Relaxed structures: SnHfNb2S8

One point defect at a time was put into SnHfNb2S8: S vacancy (site 2 of 8); S vacancy (site 8 of 8); Nb interstitial. The perfect cell has 48 atoms. Its lattice was held, and the atoms relaxed.

A neutral S vacancy (site 2 of 8) in SnHfNb2S8 (P3m1), 48-atom cell, relaxed in PBE+D3(BJ):
{"group": "P3m1", "cell": {"a": 6.976, "c": 23.022}, "sites": [["Hf", "1a", 0, 0, 0.2538], ["Hf", "3d", 0.5001, 0.0003, 0.2549], ["Nb", "1a", 0, 0, 0.502], ["Nb", "1a", 0, 0, 0.7468], ["Nb", "3d", 0.0003, 0.5001, 0.5021], ["Nb", "3d", 0.5, 0, 0.7469], ["S", "1b", "1/3", "2/3", 0.4378], ["S", "1b", "1/3", "2/3", 0.6825], ["S", "1b", "1/3", "2/3", 0.9298], ["S", "1c", "2/3", "1/3", 0.0637], ["S", "1c", "2/3", "1/3", 0.3194], ["S", "1c", "2/3", "1/3", 0.5663], ["S", "1c", "2/3", "1/3", 0.8112], ["S", "3d", 0.1666, 0.3332, 0.5664], ["S", "3d", 0.1667, 0.3333, 0.8111], ["S", "3d", 0.1668, 0.3335, 0.3193], ["S", "3d", 0.1677, 0.3354, 0.0642], ["S", "3d", 0.332, 0.166, 0.9302], ["S", "3d", 0.3333, 0.1666, 0.4376], ["S", "3d", 0.3334, 0.1667, 0.6825], ["S", "3d", 0.3361, 0.1681, 0.1884], ["Sn", "1a", 0, 0, 0.9978], ["Sn", "3d", 0.0001, 0.5, 0.9967]]}

A neutral S vacancy (site 8 of 8) in SnHfNb2S8 (P3m1), 48-atom cell, relaxed in PBE+D3(BJ):
47
Lattice="-3.4881 6.0415 0 -3.4881 -6.0415 0 0 0 23.0223" pbc="T T T"
Sn -5.174 -2.848 0.132
Sn -6.803 -0.028 0.132
S -1.705 -0.955 1.419
S -4.869 -0.792 1.412
S -3.428 2.03 1.419
S -3.429 -3.988 1.528
S -3.458 -1.991 4.334
S -5.202 1.03 4.334
S -1.72 1.026 4.332
S -3.461 4.049 4.328
Hf -5.207 -3 5.837
Hf -6.95 0.02 5.837
Hf -3.462 0.02 5.845
Hf -5.204 3.043 5.842
S -3.463 -4.007 7.349
S -5.207 -0.987 7.351
S -1.716 -0.985 7.353
S -3.46 2.035 7.353
S -3.525 -2.029 10.1
S -5.269 0.991 10.1
S -1.78 0.992 10.101
S -3.524 4.013 10.101
Nb -1.781 -3.037 11.579
Nb -3.525 -0.016 11.58
Nb -0.037 -0.016 11.581
Nb -1.781 3.005 11.581
S -3.526 -4.044 13.063
S -5.27 -1.023 13.064
S -1.783 -1.024 13.062
S -3.527 1.997 13.062
S -3.567 -2.058 15.743
S -5.315 0.969 15.743
S -1.832 0.962 15.734
S -3.583 3.978 15.743
Nb -1.838 -3.069 17.247
Nb -3.575 -0.045 17.222
Nb -0.082 -0.046 17.21
Nb -1.829 2.981 17.21
S -3.59 -4.081 18.695
S -5.318 -1.051 18.691
S -1.829 -1.044 18.718
S -3.567 1.967 18.718
S -3.562 -2.181 21.371
S -5.418 1.035 21.371
S -3.441 4.061 21.443
Sn -3.127 0.214 22.38
Sn -5.188 3.052 22.942

A neutral Nb interstitial in SnHfNb2S8 (P3m1), 48-atom cell, relaxed in PBE+D3(BJ):
49
Lattice="-3.4881 6.0415 0 -3.4881 -6.0415 0 0 0 23.0223" pbc="T T T"
S -3.473 -4.021 1.394
S -5.219 -0.997 1.394
S -1.731 -0.999 1.393
S -3.478 2.02 1.395
S -3.479 -2.008 4.134
S -1.701 1.075 4.129
S -3.407 4.031 4.129
S -5.189 1.032 4.172
Hf -6.967 0.005 5.61
Hf -3.408 0.012 5.613
Hf -5.182 3.084 5.613
Nb -5.189 -2.996 5.66
S -3.413 -4.023 7.189
S -1.7 -0.982 7.176
S -5.19 -0.944 7.189
S -3.461 2.029 7.189
Hf -5.142 -2.969 8.709
S -1.774 0.936 10.043
S -5.296 0.97 10
S -3.564 4.037 10.043
S -3.537 -2.042 10.325
Nb -3.581 0.266 11.614
Nb -5.048 2.807 11.614
Nb -6.884 0.053 11.665
Nb -2.056 2.84 11.663
S -1.78 -1.027 12.882
S -3.529 -4.026 13.028
S -5.251 -1.043 13.028
S -3.58 1.961 13.331
S -3.504 -2.023 15.699
S -5.261 0.99 15.716
S -1.758 0.991 15.707
S -3.509 4.024 15.707
Nb -1.762 -3.034 17.186
Nb -3.508 -0.01 17.186
Nb -0.022 -0.013 17.204
Nb -1.763 3.01 17.178
S -3.508 -4.035 18.666
S -5.248 -1.021 18.666
S -1.767 -1.02 18.669
S -3.505 2.004 18.66
S -3.481 -2.01 21.337
S -5.223 1.012 21.335
S -1.735 1.015 21.337
S -3.477 4.031 21.337
Sn -5.221 -3.014 22.882
Sn -6.965 0.006 22.874
Sn -3.476 0.006 22.875
Sn -5.221 3.028 22.875
